Relaxed structures: CdSb

In CdSb, every Cd atom was replaced by Zn or Hg. Each began in the structure of CdSb, and the atoms and the lattice relaxed within its symmetry.

CdSb (Pbca), relaxed in r2SCAN+D4 (VASP):
{"group": "Pbca", "cell": {"a": 6.511, "b": 8.294, "c": 8.602}, "sites": [["Cd", "8c", 0.0459, 0.6201, 0.8666], ["Sb", "8c", 0.1393, 0.0743, 0.1033]]}

CdSb (Pbca), relaxed in PBE (SIESTA):
{"group": "Pbca", "cell": {"a": 6.588, "b": 8.461, "c": 8.727}, "sites": [["Cd", "8c", 0.0464, 0.6221, 0.8668], ["Sb", "8c", 0.1395, 0.0739, 0.1045]]}

ZnSb (Pbca), relaxed in PBEsol (VASP):
{"group": "Pbca", "cell": {"a": 6.155, "b": 7.674, "c": 8.064}, "sites": [["Sb", "8c", 0.143, 0.0846, 0.1104], ["Zn", "8c", 0.0403, 0.6051, 0.8733]]}

ZnSb (Pbca), relaxed in PBE (SIESTA):
{"group": "Pbca", "cell": {"a": 6.3, "b": 7.881, "c": 8.237}, "sites": [["Sb", "8c", 0.1421, 0.0845, 0.1094], ["Zn", "8c", 0.0395, 0.605, 0.8732]]}

HgSb (Pbca), relaxed in PBEsol (VASP):
{"group": "Pbca", "cell": {"a": 6.665, "b": 8.174, "c": 8.468}, "sites": [["Hg", "8c", 0.0566, 0.6337, 0.8537], ["Sb", "8c", 0.1454, 0.0741, 0.0995]]}

HgSb (Pbca), relaxed in r2SCAN+D4 (VASP):
{"group": "Pbca", "cell": {"a": 6.868, "b": 8.142, "c": 8.47}, "sites": [["Hg", "8c", 0.0663, 0.6374, 0.8507], ["Sb", "8c", 0.1412, 0.0758, 0.0973]]}

HgSb (Pbca), relaxed in PBE (SIESTA):
{"group": "Pbca", "cell": {"a": 6.743, "b": 8.368, "c": 8.662}, "sites": [["Hg", "8c", 0.0551, 0.6382, 0.8417], ["Sb", "8c", 0.1505, 0.0748, 0.0954]]}

ZnSb (Pbca), held on the lattice of CdSb, relaxed in PBEsol (VASP):
{"group": "Pbca", "cell": {"a": 6.436, "b": 8.267, "c": 8.546}, "sites": [["Sb", "8c", 0.1368, 0.0796, 0.1084], ["Zn", "8c", 0.0262, 0.6025, 0.875]]}

ZnSb (Pbca), held on the lattice of CdSb, relaxed in PBE (SIESTA):
{"group": "Pbca", "cell": {"a": 6.583, "b": 8.467, "c": 8.725}, "sites": [["Sb", "8c", 0.1365, 0.0806, 0.1068], ["Zn", "8c", 0.0317, 0.6032, 0.8741]]}
